Relaxed structures: Sc3In2AlN6

Films of Sc3In2AlN6 with (100) faces were cut to different thicknesses. Each has the bulk's composition, and bare surfaces. Indices refer to the conventional cell of the ordered crystal (C2/m). The in-plane lattice was held at the bulk's, and all atoms relaxed.

Sc3In2AlN6 (C2/m), relaxed in PBE (VASP):
{"group": "C2/m", "cell": {"a": 13.849, "b": 3.221, "c": 6.375, "beta": 102.03}, "sites": [["Al", "2a", 0, 0, 0], ["In", "4i", 0.165, 0.5, 0.3277], ["N", "4i", 0.0032, 0.5, 0.7647], ["N", "4i", 0.1581, 0, 0.0688], ["N", "4i", 0.163, 0, 0.5906], ["Sc", "2c", 0, 0, 0.5], ["Sc", "4i", 0.1629, 0.5, 0.8358]]}

The (100) surface of Sc3In2AlN6 (C2/m), 6.8 Å film, relaxed in PBE (VASP):
12
Lattice="3.221 0 0 0 6.375 0 0 0 17.4694" pbc="T T F"
In 0 3.074 6.505
N 1.61 4.725 6.497
Sc 0 6.282 6.568
N 1.61 1.456 6.655
Al 1.61 1.443 8.735
Sc 1.61 4.63 8.735
N 0 6.282 8.659
N 0 2.979 8.81
N 1.61 1.43 10.815
Sc 0 2.979 10.902
N 1.61 4.535 10.973
In 0 6.186 10.965

The (100) surface of Sc3In2AlN6 (C2/m), 13.5 Å film, relaxed in PBE (VASP):
24
Lattice="3.221 0 0 0 6.375 0 0 0 24.2423" pbc="T T F"
In 0 3.074 6.493
N 1.61 4.731 6.503
N 1.61 1.454 6.639
Sc 0 6.286 6.574
Al 1.61 1.458 8.724
Sc 1.61 4.594 8.73
N 0 6.306 8.673
N 0 2.972 8.79
N 1.61 1.456 10.864
Sc 0 2.963 10.944
N 1.61 4.525 10.947
In 0 6.201 10.962
Sc 1.61 1.366 13.298
In 1.61 4.503 13.28
N 0 6.179 13.295
N 0 2.872 13.378
N 1.61 1.356 15.452
Al 0 2.871 15.518
Sc 0 6.109 15.512
N 1.61 4.398 15.569
N 0 2.875 17.604
In 1.61 1.255 17.749
Sc 1.61 4.418 17.668
N 0 5.973 17.739

The (100) surface of Sc3In2AlN6 (C2/m), 20.3 Å film, relaxed in PBE (VASP):
36
Lattice="3.221 0 0 0 6.375 0 0 0 31.0152" pbc="T T F"
In 0 3.072 6.493
N 1.61 4.73 6.504
N 1.61 1.453 6.639
Sc 0 6.284 6.574
Al 1.61 1.457 8.723
Sc 1.61 4.593 8.73
N 0 6.305 8.672
N 0 2.972 8.79
N 1.61 1.456 10.863
Sc 0 2.96 10.946
N 1.61 4.528 10.948
In 0 6.203 10.961
Sc 1.61 1.367 13.303
In 1.61 4.501 13.272
N 0 6.184 13.301
N 0 2.868 13.365
N 1.61 1.377 15.465
Al 0 2.886 15.508
N 1.61 4.394 15.55
Sc 0 6.073 15.508
N 0 2.903 17.65
In 1.61 1.27 17.743
Sc 1.61 4.405 17.712
N 0 5.963 17.714
N 1.61 1.244 20.067
Sc 0 2.811 20.069
In 0 5.943 20.054
N 1.61 4.316 20.152
N 0 2.799 22.225
Sc 1.61 1.178 22.285
Al 1.61 4.314 22.292
N 0 5.841 22.343
N 1.61 4.318 24.376
Sc 0 5.862 24.441
N 1.61 1.042 24.512
In 0 2.699 24.522
